Relaxed structures: Nb2CuAl

Biaxial strain was applied to Nb2CuAl in the (001) plane. Positive strain is tensile. Indices refer to the conventional cell of the ordered crystal (Pmmm). On the tetragonal axes of the simpler crystal in which Al and Cu aren't told apart, (001) is of the type {100}. The atoms and the rest of the lattice relaxed, so that the only stress is the imposed one.

Nb2CuAl (Pmmm), relaxed in PBEsol (VASP):
{"group": "Pmmm", "cell": {"a": 2.809, "b": 4.019, "c": 5.471}, "sites": [["Al", "1c", 0, 0, 0.5], ["Cu", "1a", 0, 0, 0], ["Nb", "2t", 0.5, 0.5, 0.2463]]}

Nb2CuAl (Pmmm), -0.5% biaxial strain in the (001) plane, relaxed in r2SCAN (VASP):
{"group": "Pmmm", "cell": {"a": 2.816, "b": 3.998, "c": 5.563}, "sites": [["Al", "1c", 0, 0, 0.5], ["Cu", "1a", 0, 0, 0], ["Nb", "2t", 0.5, 0.5, 0.2456]]}

Nb2CuAl (Pmmm), -0.5% biaxial strain in the (001) plane, relaxed in PBEsol (VASP):
{"group": "Pmmm", "cell": {"a": 2.795, "b": 4.0, "c": 5.5}, "sites": [["Al", "1c", 0, 0, 0.5], ["Cu", "1a", 0, 0, 0], ["Nb", "2t", 0.5, 0.5, 0.2458]]}

Nb2CuAl (Pmmm), +0.5% biaxial strain in the (001) plane, relaxed in r2SCAN (VASP):
{"group": "Pmmm", "cell": {"a": 2.845, "b": 4.038, "c": 5.513}, "sites": [["Al", "1c", 0, 0, 0.5], ["Cu", "1a", 0, 0, 0], ["Nb", "2t", 0.5, 0.5, 0.2465]]}

Nb2CuAl (Pmmm), +0.5% biaxial strain in the (001) plane, relaxed in PBEsol (VASP):
{"group": "Pmmm", "cell": {"a": 2.823, "b": 4.04, "c": 5.442}, "sites": [["Al", "1c", 0, 0, 0.5], ["Cu", "1a", 0, 0, 0], ["Nb", "2t", 0.5, 0.5, 0.2467]]}

Nb2CuAl (Pmmm), +1% biaxial strain in the (001) plane, relaxed in r2SCAN (VASP):
{"group": "Pmmm", "cell": {"a": 2.859, "b": 4.058, "c": 5.488}, "sites": [["Al", "1c", 0, 0, 0.5], ["Cu", "1a", 0, 0, 0], ["Nb", "2t", 0.5, 0.5, 0.2469]]}

Nb2CuAl (Pmmm), +1% biaxial strain in the (001) plane, relaxed in PBEsol (VASP):
{"group": "Pmmm", "cell": {"a": 2.837, "b": 4.06, "c": 5.414}, "sites": [["Al", "1c", 0, 0, 0.5], ["Cu", "1a", 0, 0, 0], ["Nb", "2t", 0.5, 0.5, 0.2472]]}

Nb2CuAl (Pmmm), +1% biaxial strain in the (001) plane, other dimensions held, relaxed in r2SCAN (VASP):
{"group": "Pmmm", "cell": {"a": 2.859, "b": 4.058, "c": 5.538}, "sites": [["Al", "1c", 0, 0, 0.5], ["Cu", "1a", 0, 0, 0], ["Nb", "2t", 0.5, 0.5, 0.2464]]}

Nb2CuAl (Pmmm), +1% biaxial strain in the (001) plane, other dimensions held, relaxed in PBEsol (VASP):
{"group": "Pmmm", "cell": {"a": 2.837, "b": 4.06, "c": 5.471}, "sites": [["Al", "1c", 0, 0, 0.5], ["Cu", "1a", 0, 0, 0], ["Nb", "2t", 0.5, 0.5, 0.2466]]}
